Relaxed structures: Zn3SSeTe

In Zn3SSeTe, one Te atom in 4 (site 1 of 2) was replaced by As, Sb or Bi. All runs used one cell of 24 atoms, in which the atoms and the lattice relaxed.

Zn3SSeTe (Pm), relaxed in r2SCAN:
{"group": "Pm", "cell": {"a": 7.002, "b": 4.057, "c": 9.906, "beta": 90.31}, "sites": [["S", "1b", 0.5051, 0.5, 0.7564], ["S", "1b", 0.8274, 0.5, 0.409], ["Se", "1a", 0.666, 0, 0.0823], ["Se", "1b", 0.1681, 0.5, 0.0845], ["Te", "1a", 0.339, 0, 0.4216], ["Te", "1a", 0.9955, 0, 0.746], ["Zn", "1a", 0.3573, 0, 0.6843], ["Zn", "1a", 0.6855, 0, 0.3289], ["Zn", "1a", 0.9983, 0, 0.0081], ["Zn", "1b", 0.1448, 0.5, 0.3335], ["Zn", "1b", 0.5037, 0.5, 0.9964], ["Zn", "1b", 0.8093, 0.5, 0.6491]]}

Zn3SSeTe (Pm), relaxed in r2SCAN+D3(BJ):
{"group": "Pm", "cell": {"a": 6.962, "b": 4.035, "c": 9.85, "beta": 90.34}, "sites": [["S", "1b", 0.5051, 0.5, 0.7566], ["S", "1b", 0.8272, 0.5, 0.4088], ["Se", "1a", 0.6659, 0, 0.0822], ["Se", "1b", 0.1683, 0.5, 0.0844], ["Te", "1a", 0.3393, 0, 0.4218], ["Te", "1a", 0.9953, 0, 0.7458], ["Zn", "1a", 0.3575, 0, 0.6847], ["Zn", "1a", 0.6858, 0, 0.3289], ["Zn", "1a", 0.9983, 0, 0.008], ["Zn", "1b", 0.1449, 0.5, 0.3335], ["Zn", "1b", 0.5036, 0.5, 0.9965], ["Zn", "1b", 0.8087, 0.5, 0.6487]]}

As substituting for Te (site 1 of 2) in Zn3SSeTe (Pm), 1 in 4, relaxed in r2SCAN:
24
Lattice="7.051 -3.9278 -0.0409 -7.051 -3.9278 0.0409 0.0578 -3.9278 -9.9236" pbc="T T T"
Zn 0.067 -7.856 -9.846
Se -1.133 -9.844 -9.095
Se -4.671 -7.856 -9.063
Se 2.396 -7.856 -9.121
Se -1.133 -5.867 -9.095
Zn -0.944 -9.815 -6.659
Zn 2.259 -7.856 -6.693
Zn -0.944 -5.897 -6.659
Zn 2.255 -3.928 -6.662
S -5.812 -5.881 -5.798
S 1.239 -5.903 -5.839
Te -2.363 -7.856 -5.698
Te -2.367 -3.928 -5.706
Zn 1.322 -6.061 -3.44
Zn -5.729 -5.722 -3.399
Zn -2.508 -3.928 -3.085
Zn 4.701 -3.928 -3.1
As -0.01 -7.856 -2.494
Te 0.039 -3.928 -2.52
S -3.567 -5.9 -2.393
S 3.484 -5.884 -2.434
Zn 0.048 -7.856 -0.112
Zn 3.507 -5.908 -0.065
Zn -3.544 -5.875 -0.024

As substituting for Te (site 1 of 2) in Zn3SSeTe (Pm), 1 in 4, relaxed in PBEsol:
24
Lattice="7.0125 -3.8948 -0.0463 -7.0125 -3.8948 0.0463 0.0655 -3.8948 -9.8612" pbc="T T T"
Zn 0.073 -7.79 -9.789
Se 2.388 -7.79 -9.066
Se -1.123 -9.764 -9.037
Se -4.639 -7.79 -9.001
Se -1.123 -5.815 -9.037
Zn 2.256 -7.79 -6.653
Zn -0.927 -9.732 -6.614
Zn -0.927 -5.847 -6.614
Zn 2.253 -3.895 -6.621
S 1.243 -5.852 -5.801
S -5.77 -5.832 -5.755
Te -2.344 -7.79 -5.655
Te -2.348 -3.895 -5.663
Zn 1.319 -6.011 -3.425
Zn -5.693 -5.674 -3.378
Zn -2.493 -3.895 -3.06
Zn 4.667 -3.895 -3.084
As -0.015 -7.79 -2.479
Te 0.04 -3.895 -2.509
S -3.55 -5.852 -2.376
S 3.462 -5.832 -2.422
Zn 0.049 -7.79 -0.107
Zn 3.488 -5.858 -0.07
Zn -3.524 -5.826 -0.024

As substituting for Te (site 1 of 2) in Zn3SSeTe (Pm), 1 in 4, relaxed in r2SCAN+D3(BJ):
24
Lattice="7.0152 -3.9007 -0.0423 -7.0152 -3.9007 0.0423 0.0598 -3.9007 -9.8716" pbc="T T T"
Zn 0.069 -7.801 -9.798
Se 2.385 -7.801 -9.074
Se -1.128 -9.778 -9.048
Se -4.646 -7.801 -9.012
Se -1.128 -5.825 -9.048
Zn 2.249 -7.801 -6.661
Zn -0.936 -9.747 -6.625
Zn -0.936 -5.856 -6.625
Zn 2.246 -3.901 -6.628
S 1.235 -5.862 -5.807
S -5.781 -5.841 -5.765
Te -2.352 -7.801 -5.664
Te -2.356 -3.901 -5.673
Zn 1.318 -6.021 -3.426
Zn -5.697 -5.681 -3.383
Zn -2.493 -3.901 -3.065
Zn 4.676 -3.901 -3.082
As -0.011 -7.801 -2.481
Te 0.042 -3.901 -2.51
S -3.55 -5.861 -2.379
S 3.465 -5.842 -2.421
Zn 0.049 -7.801 -0.111
Zn 3.491 -5.867 -0.066
Zn -3.524 -5.835 -0.024

Sb substituting for Te (site 1 of 2) in Zn3SSeTe (Pm), 1 in 4, relaxed in r2SCAN:
24
Lattice="7.0774 -3.984 -0.058 -7.0774 -3.984 0.058 0.082 -3.984 -9.951" pbc="T T T"
Zn 0.09 -7.968 -9.866
Zn 0.075 -3.984 -9.891
Se 2.433 -7.968 -9.159
Se -1.128 -9.953 -9.082
Se -4.65 -7.968 -9.088
Se -1.128 -5.983 -9.082
Zn 2.3 -7.968 -6.716
Zn 2.307 -3.984 -6.709
Zn -0.96 -9.954 -6.623
Zn -0.96 -5.981 -6.623
S 1.279 -5.971 -5.908
S -5.798 -5.981 -5.85
Te -2.343 -7.968 -5.705
Te -2.348 -3.984 -5.729
Zn 1.397 -6.05 -3.538
Zn -5.68 -5.901 -3.48
Zn -2.503 -3.984 -3.123
Zn 4.579 -3.984 -3.137
Sb 0.005 -7.968 -2.501
Te 0.056 -3.984 -2.53
S -3.569 -5.968 -2.388
S 3.508 -5.984 -2.446
Zn 3.513 -5.984 -0.066
Zn -3.564 -5.968 -0.008

Sb substituting for Te (site 1 of 2) in Zn3SSeTe (Pm), 1 in 4, relaxed in PBEsol:
24
Lattice="7.0386 -3.9525 -0.0658 -7.0386 -3.9525 0.0658 0.093 -3.9525 -9.8862" pbc="T T T"
Zn 0.1 -7.905 -9.807
Zn 0.084 -3.953 -9.823
Se 2.429 -7.905 -9.103
Se -1.115 -9.874 -9.021
Se -4.616 -7.905 -9.024
Se -1.115 -5.936 -9.021
Zn 2.298 -7.905 -6.675
Zn 2.309 -3.953 -6.668
Zn -0.94 -9.875 -6.576
Zn -0.94 -5.935 -6.576
S 1.286 -5.924 -5.872
S -5.753 -5.934 -5.806
Te -2.318 -7.905 -5.657
Te -2.325 -3.953 -5.686
Zn 1.394 -6.004 -3.521
Zn -5.644 -5.853 -3.456
Zn -2.488 -3.953 -3.097
Zn 4.547 -3.953 -3.116
Sb 0.001 -7.905 -2.486
Te 0.056 -3.953 -2.519
S -3.551 -5.92 -2.369
S 3.487 -5.938 -2.434
Zn 3.492 -5.937 -0.072
Zn -3.546 -5.92 -0.006

Sb substituting for Te (site 1 of 2) in Zn3SSeTe (Pm), 1 in 4, relaxed in r2SCAN+D3(BJ):
24
Lattice="7.0392 -3.9598 -0.0597 -7.0392 -3.9598 0.0597 0.0843 -3.9598 -9.8968" pbc="T T T"
Zn 0.093 -7.92 -9.815
Zn 0.078 -3.96 -9.835
Se 2.423 -7.92 -9.111
Se -1.121 -9.892 -9.032
Se -4.622 -7.92 -9.036
Se -1.121 -5.947 -9.032
Zn 2.288 -7.92 -6.682
Zn 2.297 -3.96 -6.673
Zn -0.953 -9.894 -6.586
Zn -0.953 -5.946 -6.586
S 1.275 -5.935 -5.878
S -5.764 -5.945 -5.818
Te -2.329 -7.92 -5.668
Te -2.335 -3.96 -5.696
Zn 1.392 -6.015 -3.523
Zn -5.647 -5.865 -3.464
Zn -2.488 -3.96 -3.103
Zn 4.553 -3.96 -3.115
Sb 0.006 -7.92 -2.487
Te 0.058 -3.96 -2.52
S -3.551 -5.931 -2.373
S 3.488 -5.948 -2.432
Zn 3.495 -5.948 -0.067
Zn -3.544 -5.931 -0.007

Bi substituting for Te (site 1 of 2) in Zn3SSeTe (Pm), 1 in 4, relaxed in r2SCAN:
24
Lattice="7.0933 -3.9914 -0.0579 -7.0933 -3.9914 0.0579 0.0818 -3.9914 -9.984" pbc="T T T"
Zn 0.093 -7.983 -9.9
Zn 0.069 -3.991 -9.856
Se 2.44 -7.983 -9.191
Se -1.136 -9.961 -9.098
Se -4.654 -7.983 -9.12
Se -1.136 -6.005 -9.098
Zn 2.31 -7.983 -6.742
Zn 2.326 -3.991 -6.746
Zn -0.965 -9.969 -6.636
Zn -0.965 -5.997 -6.636
S -5.807 -5.997 -5.888
S 1.287 -5.977 -5.946
Te -2.35 -7.983 -5.715
Te -2.352 -3.991 -5.749
Zn 1.421 -6.028 -3.581
Zn -5.673 -5.946 -3.523
Zn 4.534 -3.991 -3.153
Zn -2.505 -3.991 -3.141
Bi 0.001 -7.983 -2.497
S 3.513 -6.003 -2.451
Te 0.058 -3.991 -2.54
S -3.58 -5.971 -2.393
Zn 3.52 -5.994 -0.066
Zn -3.573 -5.981 -0.008

Bi substituting for Te (site 1 of 2) in Zn3SSeTe (Pm), 1 in 4, relaxed in PBEsol:
24
Lattice="7.0544 -3.9587 -0.0674 -7.0544 -3.9587 0.0674 0.0952 -3.9587 -9.9197" pbc="T T T"
Zn 0.106 -7.917 -9.843
Zn 0.077 -3.959 -9.782
Se -4.618 -7.917 -9.056
Se 2.438 -7.917 -9.136
Se -1.123 -9.876 -9.037
Se -1.123 -5.958 -9.037
Zn 2.309 -7.917 -6.702
Zn 2.331 -3.959 -6.706
Zn -0.944 -9.886 -6.59
Zn -0.944 -5.949 -6.59
S 1.294 -5.928 -5.912
S -5.76 -5.948 -5.844
Te -2.324 -7.917 -5.665
Te -2.328 -3.959 -5.707
Zn 1.421 -5.981 -3.567
Zn -5.634 -5.895 -3.499
Zn -2.486 -3.959 -3.116
Zn 4.502 -3.959 -3.134
Bi -0.001 -7.917 -2.478
Te 0.061 -3.959 -2.528
S 3.494 -5.956 -2.44
S -3.561 -5.92 -2.372
Zn 3.498 -5.945 -0.074
Zn -3.556 -5.931 -0.006

Bi substituting for Te (site 1 of 2) in Zn3SSeTe (Pm), 1 in 4, relaxed in r2SCAN+D3(BJ):
24
Lattice="7.0552 -3.9669 -0.06 -7.0552 -3.9669 0.06 0.0847 -3.9669 -9.9304" pbc="T T T"
Zn 0.097 -7.934 -9.85
Zn 0.071 -3.967 -9.799
Se -4.626 -7.934 -9.069
Se 2.43 -7.934 -9.143
Se -1.13 -9.898 -9.049
Se -1.13 -5.97 -9.049
Zn 2.298 -7.934 -6.709
Zn 2.317 -3.967 -6.711
Zn -0.957 -9.907 -6.6
Zn -0.957 -5.961 -6.6
S -5.773 -5.96 -5.857
S 1.282 -5.94 -5.917
Te -2.337 -7.934 -5.678
Te -2.339 -3.967 -5.716
Zn 1.417 -5.993 -3.567
Zn -5.638 -5.908 -3.507
Zn -2.488 -3.967 -3.121
Zn 4.508 -3.967 -3.133
Bi 0.003 -7.934 -2.482
Te 0.062 -3.967 -2.529
S 3.494 -5.968 -2.437
S -3.561 -5.933 -2.377
Zn 3.502 -5.957 -0.067
Zn -3.553 -5.944 -0.007
